Computed properties of Pt2Cu3Au3 (P2/c)

This crystal was built from PtAu3 (R-3m) by making a 2 + 2 superlattice of Au and Cu (11-20) planes ({110} on the underlying cubic axes).

How was it computed?
r2SCAN: meta-GGA DFT (VASP), gave the structure
PBEsol: plane-wave DFT (VASP), relaxed for itself
PET-OMAD-S: machine-learned potential, relaxed for itself

Computing times, on virtual CPUs of a shared Intel Xeon server
Method | k-points | One run
r2SCAN (VASP) | 7×6×4 | 5.2 min on 16 CPUs
PBEsol (VASP) | 7×6×4 | 3.5 min on 8 CPUs
OFR2 (VASP) | 7×6×4 | 2.7 min on 16 CPUs
PET-OMAD-S | n/a | under 1 s on 1 CPU
One run is the wall time to compute the 16-atom cell from scratch, at fixed geometry with those k-points, plus any analysis of its bands, orbitals and charges, which differs between methods.

The density of states is a broadened average over interpolated bands, and can be 20% or more from the value at the Fermi level itself.

Where are the atoms?
{"space_group": "P2/c (No. 13)", "abc_angstrom": [9.233, 5.543, 4.74], "angles": [90, 101.41, 90], "sites": [["Pt", "2e", 0, 0.3801, 0.25], ["Pt", "2e", 0, 0.1269, 0.75], ["Cu", "2f", 0.5, 0.6175, 0.25], ["Au", "2f", 0.5, 0.1557, 0.25], ["Cu", "4g", 0.2469, 0.3788, 0.0103], ["Au", "4g", 0.2572, 0.1461, 0.5202]]}

What is known of its stability?
At 0 K, PET-OMAD-S finds no imaginary vibration in a supercell of 64 atoms.

What does the calculation predict?
Property | r2SCAN | PBEsol | PET-OMAD-S
Formation energy (eV/atom) | −0.066 | −0.056 | −0.052
Volume per atom (Å³) | 14.86 | 14.51 | 14.51
Bulk modulus (GPa) | n/a | n/a | 183
Density of states within 0.4 eV of E_F (states/eV per atom) | 0.38 | 0.39 | n/a

It has no band gap in r2SCAN.